Relaxed structures: TlInTe2

In TlInTe2, every Tl atom was replaced by K or Rb. Each began in the structure of TlInTe2, and the atoms and the lattice relaxed within its symmetry.

RbInTe2 (I4/mcm), relaxed in PBEsol (VASP):
{"group": "I4/mcm", "cell": {"a": 8.77, "c": 7.353}, "sites": [["In", "4b", 0, 0.5, 0.25], ["Rb", "4a", 0, 0, 0.25], ["Te", "8h", 0.1732, 0.3268, 0]]}
